Relaxed structures: Ti2O

Films of Ti2O were cut with (10-10) or (10-11) faces. Each has the bulk's composition, and bare surfaces. The in-plane lattice was held at the bulk's, and all atoms relaxed.

The (10-11) surface of Ti2O (P-3m1), 11.4 Å film, relaxed in PBE:
15
Lattice="2.9794 0 0 -1.4897 5.4529 0 0 0 22.3978" pbc="T T F"
O 1.49 1.123 6.482
Ti 1.49 5.141 6.608
Ti 0 2.569 6.888
Ti 1.49 0.934 8.75
O 0 2.446 8.946
Ti 1.49 3.986 9.091
Ti 0 2.126 11.038
O 1.49 3.663 11.199
Ti 0 5.2 11.36
Ti 1.49 3.34 13.306
O 0 4.88 13.452
Ti 0 0.938 13.648
Ti 0 4.756 15.509
Ti 1.49 2.184 15.79
O 0 0.75 15.916
